Crystal record: K2P4TeSe (P21/m)

This crystal was modelled from KP2Te (P21/m) by replacing 50% of the Te by Se in an ordered pattern.

Method
Structure relaxed by LDA in the program GPAW. Also run on that structure: the hybrid B3LYP (VASP). Relaxed separately: the machine-learned potential PET-OMat-S.

Computing times, on virtual CPUs of a shared server
Method | k-points | One run
LDA (GPAW) | 4×4×3 | 4.9 min on 2 CPUs
SCAN (VASP) | 4×4×3 | not given
B3LYP (VASP) | 2×2×2 | not given
PET-OMat-S | n/a | under 1 s on 1 CPU
One run is the wall time to compute the 16-atom cell from scratch, at fixed geometry with those k-points, plus any analysis of its bands, orbitals and charges, which differs between methods.

Spin-orbit coupling is left out of the properties listed below, though the crystal holds Te. The formation energy's elemental references include orthorhombic P.

Structure
The crystal is monoclinic (P21/m). Its primitive cell in extended XYZ format, in Å:
16
Lattice="0 -0.1088 6.6603 6.4801 0 0 0 9.4575 -0.0615" pbc="T T T"
P 3.299 5.487 2.556
P 0.059 3.862 4.043
P 3.181 3.862 4.043
P 6.421 5.487 2.556
P 4.86 2.665 3.239
P 1.62 6.683 3.359
P 4.86 6.82 3.386
P 1.62 2.529 3.213
K 4.86 3.657 0.146
K 1.62 5.692 6.452
K 4.86 9.385 1.335
K 1.62 -0.036 5.264
Te 4.86 0.707 4.721
Te 1.62 8.642 1.878
Se 4.86 6.761 5.617
Se 1.62 2.588 0.982

Properties
Method | Band gap (eV) | Formation energy (eV/atom) | Volume per atom (Å³) | Harmonic-mean electron mass (m_e)
LDA | 1.17 | −0.485 | 25.51 | 0.521
B3LYP | 2.53 | n/a | n/a | n/a
PET-OMat-S | n/a | −0.490 | 30.07 | n/a

In LDA the gap is direct; the valence edge is mainly P p and Te p.

Stability
At 0 K, PET-OMat-S finds it unstable against strain. Its LDA energy of mixing from KP2Te and KP2Se in the P21/m structure is +10 meV/atom.